Relaxed structures: SnSiGe2

Films of SnSiGe2 with (110) faces were cut to different thicknesses. Hydrogen caps every broken bond. The in-plane lattice was held at the bulk's, and all atoms relaxed.

The (110) surface of SnSiGe2 (I-42d), 4.2 Å film, hydrogen-capped, relaxed in r2SCAN (VASP):
16
Lattice="7.1085 -0.0198 0 -2.3024 6.7253 0 0 0 18.017" pbc="T T F"
H 3.321 2.866 6.54
H -0.808 2.877 6.735
H -1.735 6.162 6.834
H 1.823 6.545 6.821
Ge 0.005 2.396 7.947
Sn 2.428 3.357 7.926
Si 7.058 0 8.06
Ge 2.477 5.975 8.093
Ge -1.077 5.985 9.924
Si 3.503 0.01 9.957
Ge 3.559 2.386 10.07
Sn -1.126 3.367 10.091
H 1.819 6.152 11.183
H -1.731 6.555 11.196
H 2.746 2.867 11.282
H -0.234 2.876 11.476

The (110) surface of SnSiGe2 (I-42d), 4.2 Å film, hydrogen-capped, relaxed in LDA (CP2K):
16
Lattice="7.0088 -0.0233 0 -2.2736 6.6298 0 0 0 18.017" pbc="T T F"
H 3.281 2.805 6.597
H -0.811 2.846 6.77
H 1.786 6.457 6.842
H -1.694 6.07 6.851
Sn 2.391 3.307 7.948
Ge 0.001 2.372 7.965
Si 6.96 -0.005 8.077
Ge 2.434 5.883 8.093
Si 3.456 0.007 9.94
Ge -1.07 5.895 9.924
Ge 3.505 2.36 10.052
Sn -1.113 3.319 10.069
H 2.693 2.834 11.247
H 1.811 6.058 11.166
H -1.719 6.469 11.174
H -0.224 2.817 11.42

The (110) surface of SnSiGe2 (I-42d), 6.3 Å film, hydrogen-capped, relaxed in r2SCAN (VASP):
20
Lattice="7.1085 -0.0198 0 -2.3024 6.7253 0 0 0 20.1089" pbc="T T F"
H 3.355 2.91 6.593
H -0.799 2.827 6.68
H -1.752 6.111 6.854
H 1.821 6.586 6.884
Ge 0.003 2.371 7.911
Sn 2.41 3.377 7.955
Si 7.074 -0.019 8.083
Ge 2.473 6.004 8.154
Ge -1.07 5.975 9.968
Si 3.516 0.017 10.054
Ge 3.51 2.427 10.14
Sn -1.134 3.35 10.054
Si 2.391 3.385 12.026
Ge 2.318 5.787 11.955
Ge 0.159 2.588 12.198
Sn 4.786 6.691 12.153
H 1.557 6.218 13.225
H 3.161 3.029 13.255
H -0.53 3.201 13.429
H -1.577 5.966 13.516

The (110) surface of SnSiGe2 (I-42d), 6.3 Å film, hydrogen-capped, relaxed in LDA (CP2K):
20
Lattice="7.0088 -0.0233 0 -2.2736 6.6298 0 0 0 20.1089" pbc="T T F"
H -0.806 2.806 6.74
H 3.317 2.848 6.664
H -1.711 6.021 6.882
H 1.781 6.494 6.922
Ge 0.001 2.351 7.947
Sn 2.377 3.325 7.993
Si 6.976 -0.02 8.11
Ge 2.431 5.91 8.17
Ge -1.061 5.883 9.974
Si 3.472 0.012 10.054
Ge 3.464 2.395 10.135
Sn -1.119 3.302 10.054
Ge 2.288 5.709 11.939
Si 2.354 3.334 11.999
Sn 4.718 6.591 12.116
Ge 0.142 2.547 12.161
H 3.124 2.966 13.227
H 1.525 6.137 13.187
H -0.548 3.165 13.369
H -1.537 5.877 13.445

The (110) surface of SnSiGe2 (I-42d), 8.4 Å film, hydrogen-capped, relaxed in r2SCAN (VASP):
24
Lattice="7.1085 -0.0198 0 -2.3024 6.7253 0 0 0 22.2009" pbc="T T F"
H 3.364 2.883 6.649
H -0.803 2.846 6.691
H -1.748 6.128 6.833
H 1.817 6.576 6.904
Ge -0.005 2.377 7.92
Sn 2.405 3.373 7.994
Si 7.085 -0.013 8.07
Ge 2.489 6.002 8.169
Ge -1.049 5.976 9.95
Si 3.537 0.004 10.082
Sn 5.957 3.333 10.067
Ge 3.484 2.419 10.195
Ge 2.333 5.782 12.006
Si 2.386 3.366 12.119
Sn 4.806 6.696 12.134
Ge 0.102 2.613 12.25
Ge 3.64 2.639 14.032
Si 5.933 3.349 14.13
Sn 3.556 0.011 14.207
Ge -1.156 5.739 14.281
H 2.968 3.213 15.297
H -0.597 2.765 15.367
H -1.954 6.209 15.51
H 2.213 6.246 15.552

The (110) surface of SnSiGe2 (I-42d), 8.4 Å film, hydrogen-capped, relaxed in PBE (GPAW):
24
Lattice="7.1936 -0.018 0 -2.3279 6.8065 0 0 0 22.2009" pbc="T T F"
H -0.81 2.885 6.637
H 3.393 2.914 6.603
H -1.768 6.214 6.788
H 1.84 6.65 6.848
Ge -0.001 2.409 7.892
Si 7.168 -0.008 8.04
Sn 2.433 3.413 7.962
Ge 2.524 6.067 8.136
Ge -1.059 6.046 9.94
Si 3.582 0.003 10.07
Sn 6.03 3.377 10.059
Ge 3.531 2.45 10.182
Ge 2.367 5.854 12.019
Si 2.418 3.406 12.131
Sn 4.866 6.78 12.142
Ge 0.105 2.643 12.261
Ge 3.688 2.664 14.065
Sn 3.597 0.01 14.239
Si 6.004 3.396 14.161
Ge -1.165 5.812 14.308
H -0.604 2.81 15.413
H 3.004 3.247 15.353
H -1.974 6.288 15.564
H 2.229 6.317 15.598

The (110) surface of SnSiGe2 (I-42d), 8.4 Å film, hydrogen-capped, relaxed in LDA (CP2K):
24
Lattice="7.0088 -0.0233 0 -2.2736 6.6298 0 0 0 22.2009" pbc="T T F"
H 3.323 2.823 6.731
H -0.812 2.822 6.772
H -1.707 6.035 6.88
H 1.776 6.486 6.959
Ge -0.007 2.353 7.975
Sn 2.37 3.322 8.044
Si 6.985 -0.017 8.116
Ge 2.445 5.907 8.2
Ge -1.04 5.883 9.974
Si 3.491 0.002 10.096
Sn -1.134 3.305 10.087
Ge 3.441 2.39 10.202
Ge 2.304 5.705 11.999
Si 2.354 3.316 12.105
Sn -2.271 6.62 12.114
Ge 0.097 2.568 12.227
Ge 3.582 2.592 14.001
Si 5.848 3.298 14.085
Sn 3.507 0.007 14.157
Ge -1.144 5.668 14.226
H 2.912 3.171 15.242
H -0.57 2.72 15.32
H -1.949 6.137 15.429
H 2.186 6.138 15.47
